Mn2GaAl2 (P4/m)

The starting structure is that of Ti2Ga3 (P4/m), with Ti replaced by Mn, and the Ga on one of its sites replaced by Al.

Method
VASP relaxed the atoms and the lattice in PBE, with PBE PAW potentials (Al, Mn_pv, Ga_d), a 520 eV cutoff, Gaussian smearing of 0.1 eV and 5×5×7 k-points along the computed cell's own vectors. The spins are collinear and spin–orbit coupling is left out, so no moment has an orbital part. An atom's moment is the part within a sphere round it, so the atoms' moments needn't add up to the cell's. In a test, such moments on V to Ni lay typically 0.2 to 0.4 μB from measured ordered moments. In a test, a search of spin orders like the one below ended with antiparallel spins for three in four known antiferromagnets, and with parallel ones for seven in eight ferromagnets.

Computing times, on virtual CPUs of a shared Intel Xeon server
Method | k-points | Work | Runs | Total CPU time
PBE (VASP) | 5×5×7 | 1 cell of 10 atoms, relaxed | 7 | 1.7 h
A total includes any relaxation, mostly from another method's geometry, and further runs for band edges, spin states, other properties or references, whose cells and meshes can differ.

The PBE formation energy is against the pure elements, each relaxed by the same method, and has no fitted corrections. In a test on known compounds, such values lay typically 0.05 eV per atom from measured enthalpies, and over 0.18 in one case of ten. It doesn't show whether the crystal is stable against other compounds.

Results
Net spin moment of the 10-atom cell: PBE gives 9.61 μB
Formation energy: PBE gives −0.180 eV/atom
Volume: PBE gives 13.74 Å³ per atom

In PBE the state given has parallel spins, and no gap or one of under 0.1 eV. Its spins started with sizes of 4 μB on Mn. The crystal was first relaxed from a start with parallel spins, and two other patterns of signs were then tried at that geometry. The first state is the one given. The nearest other had antiparallel spins that cancel, and lay 18 meV per atom of Mn above it. An order that wasn't tried may lie lower. The relaxation kept the symmetry of the atoms and their starting spins. Any distortions of under 0.02 Å were then averaged out.

Structure
The crystal is tetragonal (P4/m). Its 10-atom cell in JSON:
{"lattice_angstrom": [[6.0974, 0.0, 0.0], [0.0, 6.0974, 0.0], [0.0, 0.0, 3.6945]], "species": ["Al", "Al", "Al", "Al", "Mn", "Mn", "Mn", "Mn", "Ga", "Ga"], "fractional": [[0.394, 0.8136, 0.0], [0.8136, 0.606, 0.0], [0.606, 0.1864, 0.0], [0.1864, 0.394, 0.0], [0.6968, 0.8866, 0.5], [0.1134, 0.6968, 0.5], [0.8866, 0.3032, 0.5], [0.3032, 0.1134, 0.5], [0.5, 0.5, 0.5], [0.0, 0.0, 0.0]]}

Spin moments in μB, in the same order of atoms:
PBE: −0.05 −0.05 −0.05 −0.05 2.46 2.46 2.46 2.46 −0.02 −0.09